Relaxed structures: CoPt

Shear strain was applied to CoPt between [100] and [001]. The strain is the decrease of the right angle between them, in hundredths of a radian. Only the atoms relaxed in the strained cells.

CoPt (P4/mmm), spin-polarized, relaxed in SOGGA (VASP):
{"group": "P4/mmm", "cell": {"a": 2.645, "c": 3.651}, "sites": [["Co", "1a", 0, 0, 0], ["Pt", "1d", 0.5, 0.5, 0.5]]}

CoPt (P4/mmm), spin-polarized, relaxed in WC (Quantum ESPRESSO):
{"group": "P4/mmm", "cell": {"a": 2.666, "c": 3.669}, "sites": [["Co", "1a", 0, 0, 0], ["Pt", "1d", 0.5, 0.5, 0.5]]}

CoPt (P4/mmm), spin-polarized, relaxed in HSE06 (our DFT code) (doubtful: it relaxed to a cell whose proportions differ from the given one's by over 8%):
{"group": "P4/mmm", "cell": {"a": 2.817, "c": 3.575}, "sites": [["Co", "1a", 0, 0, 0], ["Pt", "1d", 0.5, 0.5, 0.5]]}

CoPt (P4/mmm), +1.12% shear strain between [100] and [001], spin-polarized, relaxed in r2SCAN (our DFT code):
{"group": "P2/m", "cell": {"a": 2.676, "b": 2.675, "c": 3.73, "beta": 90.64}, "sites": [["Co", "1a", 0, 0, 0], ["Pt", "1h", 0.5, 0.5, 0.5]]}

CoPt (P4/mmm), +1.12% shear strain between [100] and [001], spin-polarized, relaxed in PBEsol (VASP):
{"group": "P2/m", "cell": {"a": 2.654, "b": 2.654, "c": 3.664, "beta": 90.64}, "sites": [["Co", "1a", 0, 0, 0], ["Pt", "1h", 0.5, 0.5, 0.5]]}

CoPt (P4/mmm), +1.12% shear strain between [100] and [001], spin-polarized, relaxed in SOGGA (VASP):
{"group": "P2/m", "cell": {"a": 2.645, "b": 2.645, "c": 3.651, "beta": 90.64}, "sites": [["Co", "1a", 0, 0, 0], ["Pt", "1h", 0.5, 0.5, 0.5]]}

CoPt (P4/mmm), +1.12% shear strain between [100] and [001], spin-polarized, relaxed in WC (Quantum ESPRESSO):
{"group": "P2/m", "cell": {"a": 2.666, "b": 2.666, "c": 3.669, "beta": 90.64}, "sites": [["Co", "1a", 0, 0, 0], ["Pt", "1h", 0.5, 0.5, 0.5]]}

CoPt (P4/mmm), +1.12% shear strain between [100] and [001], spin-polarized, relaxed in HSE06 (our DFT code) (doubtful: it relaxed to a cell whose proportions differ from the given one's by over 8%):
{"group": "P2/m", "cell": {"a": 2.817, "b": 2.817, "c": 3.576, "beta": 90.64}, "sites": [["Co", "1a", 0, 0, 0], ["Pt", "1h", 0.5, 0.5, 0.5]]}

CoPt (P4/mmm), +1.12% shear strain between [100] and [001], spin-polarized, relaxed in LDA (SIESTA):
{"group": "P2/m", "cell": {"a": 2.641, "b": 2.641, "c": 3.612, "beta": 90.64}, "sites": [["Co", "1a", 0, 0, 0], ["Pt", "1h", 0.5, 0.5, 0.5]]}

CoPt (P4/mmm), +2.25% shear strain between [100] and [001], spin-polarized, relaxed in r2SCAN (our DFT code):
{"group": "P2/m", "cell": {"a": 2.676, "b": 2.675, "c": 3.731, "beta": 91.29}, "sites": [["Co", "1a", 0, 0, 0], ["Pt", "1h", 0.5, 0.5, 0.5]]}

CoPt (P4/mmm), +2.25% shear strain between [100] and [001], spin-polarized, relaxed in PBEsol (VASP):
{"group": "P2/m", "cell": {"a": 2.654, "b": 2.654, "c": 3.664, "beta": 91.29}, "sites": [["Co", "1a", 0, 0, 0], ["Pt", "1h", 0.5, 0.5, 0.5]]}

CoPt (P4/mmm), +2.25% shear strain between [100] and [001], spin-polarized, relaxed in SOGGA (VASP):
{"group": "P2/m", "cell": {"a": 2.645, "b": 2.645, "c": 3.651, "beta": 91.29}, "sites": [["Co", "1a", 0, 0, 0], ["Pt", "1h", 0.5, 0.5, 0.5]]}

CoPt (P4/mmm), +2.25% shear strain between [100] and [001], spin-polarized, relaxed in WC (Quantum ESPRESSO):
{"group": "P2/m", "cell": {"a": 2.666, "b": 2.666, "c": 3.669, "beta": 91.29}, "sites": [["Co", "1a", 0, 0, 0], ["Pt", "1h", 0.5, 0.5, 0.5]]}

CoPt (P4/mmm), +2.25% shear strain between [100] and [001], spin-polarized, relaxed in HSE06 (our DFT code) (doubtful: it relaxed to a cell whose proportions differ from the given one's by over 8%):
{"group": "P2/m", "cell": {"a": 2.817, "b": 2.817, "c": 3.576, "beta": 91.29}, "sites": [["Co", "1a", 0, 0, 0], ["Pt", "1h", 0.5, 0.5, 0.5]]}

CoPt (P4/mmm), +2.25% shear strain between [100] and [001], spin-polarized, relaxed in LDA (SIESTA):
{"group": "P2/m", "cell": {"a": 2.641, "b": 2.641, "c": 3.612, "beta": 91.29}, "sites": [["Co", "1a", 0, 0, 0], ["Pt", "1h", 0.5, 0.5, 0.5]]}

CoPt (P4/mmm), +3.38% shear strain between [100] and [001], spin-polarized, relaxed in r2SCAN (our DFT code):
{"group": "P2/m", "cell": {"a": 2.676, "b": 2.675, "c": 3.731, "beta": 91.94}, "sites": [["Co", "1a", 0, 0, 0], ["Pt", "1h", 0.5, 0.5, 0.5]]}

CoPt (P4/mmm), +3.38% shear strain between [100] and [001], spin-polarized, relaxed in PBEsol (VASP):
{"group": "P2/m", "cell": {"a": 2.655, "b": 2.654, "c": 3.665, "beta": 91.94}, "sites": [["Co", "1a", 0, 0, 0], ["Pt", "1h", 0.5, 0.5, 0.5]]}

CoPt (P4/mmm), +3.38% shear strain between [100] and [001], spin-polarized, relaxed in SOGGA (VASP):
{"group": "P2/m", "cell": {"a": 2.645, "b": 2.645, "c": 3.652, "beta": 91.94}, "sites": [["Co", "1a", 0, 0, 0], ["Pt", "1h", 0.5, 0.5, 0.5]]}

CoPt (P4/mmm), +3.38% shear strain between [100] and [001], spin-polarized, relaxed in WC (Quantum ESPRESSO):
{"group": "P2/m", "cell": {"a": 2.666, "b": 2.666, "c": 3.669, "beta": 91.94}, "sites": [["Co", "1a", 0, 0, 0], ["Pt", "1h", 0.5, 0.5, 0.5]]}

CoPt (P4/mmm), +3.38% shear strain between [100] and [001], spin-polarized, relaxed in HSE06 (our DFT code):
{"group": "P2/m", "cell": {"a": 2.817, "b": 2.817, "c": 3.576, "beta": 91.94}, "sites": [["Co", "1a", 0, 0, 0], ["Pt", "1h", 0.5, 0.5, 0.5]]}

CoPt (P4/mmm), +3.38% shear strain between [100] and [001], spin-polarized, relaxed in LDA (SIESTA):
{"group": "P2/m", "cell": {"a": 2.641, "b": 2.641, "c": 3.613, "beta": 91.94}, "sites": [["Co", "1a", 0, 0, 0], ["Pt", "1h", 0.5, 0.5, 0.5]]}
